Orthorhombic Sn2ZrNbO6 from first principles

Sn2ZrNbO6 was built from Ge2ZrTiO6 (Pmm2; itself made from PbTiO3 by substitution) by replacing Ti by Hf, then replacing Hf by Nb, then replacing Ge by Sn.

The geometry is from PBEsol (VASP, 520 eV cutoff) under symmetry constraints. Values from the machine-learned potential MACE-MPA-0 follow a separate relaxation.

Computing times, on virtual CPUs of a shared server
Method | k-points | One run
PBEsol (VASP) | 9×4×8 | 3.2 min on 2 CPUs
r2SCAN+rVV10 (VASP) | 9×4×8 | 3.6 min on 4 CPUs
MACE-MPA-0 | n/a | under 1 s on 1 CPU
One run is the wall time to compute the 10-atom cell from scratch, at fixed geometry with those k-points, plus any analysis of its bands, orbitals and charges, which differs between methods.

A machine-learned potential finds that this structure, once disturbed, distorts and gains at least 22 meV per atom. The density of states is a broadened average over interpolated bands, and can be 20% or more from the value at the Fermi level itself.

The crystal is orthorhombic (Pmm2). Its primitive cell in extended XYZ format, in Å:
10
Lattice="4.0343 0 0 0 8.1021 0 0 0 4.2427" pbc="T T T"
O 2.017 6.117 2.265
O 0 0 2.196
O 2.017 0 4.212
O 2.017 1.985 2.265
O 0 4.051 2.279
O 2.017 4.051 4.108
Nb 2.017 0 1.786
Sn 0 6.024 3.581
Sn 0 2.078 3.581
Zr 2.017 4.051 1.813

Formation energy (eV/atom): PBEsol gives −2.262, MACE-MPA-0 gives −2.284
Volume per atom (Å³): PBEsol gives 13.87, MACE-MPA-0 gives 15.06
Density of states at E_F (states/eV per atom): PBEsol gives 0.21

It has no band gap in PBEsol, and the states at the Fermi level are mainly Nb d.

At 0 K, MACE-MPA-0 finds it unstable, with imaginary vibration at the zone centre (down to 47i cm⁻¹).